SrGd2FeS5 (I4/mcm)

The starting structure is that of BaLa2MnS5 (I4/mcm), with La replaced by Gd, Ba replaced by Sr, and Mn replaced by Fe.

Method
VASP relaxed the atoms and the lattice in PBE+U, with PBE PAW potentials (S, Fe_pv, Sr_sv, Gd), a 520 eV cutoff, Gaussian smearing of 0.05 eV, U = 6 eV on Gd f and 4×4×4 k-points along the computed cell's own vectors. The spins are collinear and spin–orbit coupling is left out, so no moment has an orbital part. An atom's moment is the part within a sphere round it, so the atoms' moments needn't add up to the cell's. In a test, such moments on V to Ni lay typically 0.2 to 0.4 μB from measured ordered moments. In a test, a search of spin orders like the one below ended with antiparallel spins for three in four known antiferromagnets, and with parallel ones for seven in eight ferromagnets.

Computing times, on virtual CPUs of a shared Intel Xeon server
Method | k-points | Work | Runs | Total CPU time
PBE+U (VASP) | 4×4×4 | 1 cell of 18 atoms, relaxed | 4 | 22 h
A total includes any relaxation, mostly from another method's geometry, and further runs for band edges, spin states, other properties or references, whose cells and meshes can differ.

The PBE+U formation energy is against the pure elements, each relaxed by the same method. It includes the fitted corrections of Wang et al. (2021) that the Materials Project uses: −0.503 eV for each S. In a test on known compounds, such values lay typically 0.05 eV per atom from measured enthalpies, and over 0.18 in one case of ten. It doesn't show whether the crystal is stable against other compounds.

Results
Property | Method and value
Net spin moment of the 18-atom cell | PBE+U gives 36.00 μB
Formation energy | PBE+U gives −1.902 eV/atom
Volume | PBE+U gives 21.87 Å³ per atom

In PBE+U the state given has parallel spins, and no gap or one of under 0.1 eV. Its spins started with sizes of 5 μB on Fe and 7 μB on Gd. The crystal was first relaxed from a start with parallel spins, and two other patterns of signs were then tried at that geometry. The first state is the one given. The nearest other had antiparallel spins that don't cancel, with a net moment of 20.00 μB for this cell, and lay 3 meV per atom of Fe or Gd above it. So small a difference leaves the true order open. The relaxation kept the symmetry of the atoms and their starting spins. Any distortions of under 0.02 Å were then averaged out.

Structure
The crystal is tetragonal (I4/mcm). Its 18-atom cell in JSON:
{"lattice_angstrom": [[-3.8466, 3.8466, 6.6509], [3.8466, -3.8466, 6.6509], [3.8466, 3.8466, -6.6509]], "species": ["S", "S", "S", "S", "S", "S", "S", "S", "S", "S", "Fe", "Fe", "Sr", "Sr", "Gd", "Gd", "Gd", "Gd"], "fractional": [[0.4843, 0.9843, 0.1973], [0.2129, 0.7129, 0.1973], [0.5157, 0.0157, 0.8027], [0.0157, 0.2129, 0.5], [0.7129, 0.5157, 0.5], [0.9843, 0.7871, 0.5], [0.2871, 0.4843, 0.5], [0.7871, 0.2871, 0.8027], [0.5, 0.5, 0.0], [0.0, 0.0, 0.0], [0.75, 0.25, 0.5], [0.25, 0.75, 0.5], [0.25, 0.25, 0.0], [0.75, 0.75, 0.0], [0.3387, 0.1613, 0.5], [0.1613, 0.6613, 0.8226], [0.8387, 0.3387, 0.1774], [0.6613, 0.8387, 0.5]]}

Spin moments in μB, in the same order of atoms:
PBE+U: 0.07 0.07 0.07 0.07 0.07 0.07 0.07 0.07 0.02 0.02 3.10 3.10 0.00 0.00 6.88 6.88 6.88 6.88